Computed properties of Al5SbPAs3 (Cm)

Al5SbPAs3 was built from Al5P2As3 (Cm; itself made from AlAs by substitution) by replacing 50% of the P by Sb in an ordered pattern.

How was it computed?
PBEsol: plane-wave DFT (VASP), gave the structure
PBE0@PBE: hybrid DFT (GPAW), at the PBEsol geometry
PET-MAD-S 1.6: machine-learned potential, relaxed for itself

Computing times, on virtual CPUs of a shared server
Method | k-points | One run
PBEsol (VASP) | 7×7×7 | not given
r2SCAN (VASP) | 7×7×7 | not given
PBE0@PBE (GPAW) | 4×4×4 | 9.7 min on 4 CPUs
PET-MAD-S 1.6 | n/a | under 1 s on 1 CPU
One run is the wall time to compute the 10-atom cell from scratch, at fixed geometry with those k-points, plus any analysis of its bands, orbitals and charges, which differs between methods.

The formation energy's elemental references include orthorhombic P.

Where are the atoms?
The crystal is monoclinic (Cm). Its primitive cell in POSCAR format:
Al5SbPAs3
1.0
0 -4.0557 0
6.7145 2.0279 -0.004
1.8261 -2.0279 8.6428
Al Sb P As
5 1 1 3
Direct
0.9985 0.0019 0.0048
0.7884 0.1749 0.5981
0.6033 0.4113 0.2047
0.3918 0.6016 0.8179
0.2173 0.8095 0.3749
0.9529 0.5499 0.6442
0.7569 0.7549 0.241
0.5474 0.9525 0.8576
0.3503 0.1452 0.4446
0.1432 0.3485 0.0621

What is known of its stability?
At 0 K, PET-MAD-S 1.6 finds no imaginary vibration in a supercell of 80 atoms. Its PBEsol energy of mixing from Al5P2As3 and Al5Sb2As3 in the Cm structure is +10 meV/atom.

What does the calculation predict?
Property | PBEsol | PBE0@PBE | PET-MAD-S 1.6
Band gap (eV) | 0.86 | 2.22 | n/a
Formation energy (eV/atom) | −0.376 | n/a | −0.541
Volume per atom (Å³) | 23.54 | n/a | 23.61
Bulk modulus (GPa) | n/a | n/a | 65

In PBEsol the gap is indirect; the valence edge is mainly Sb p.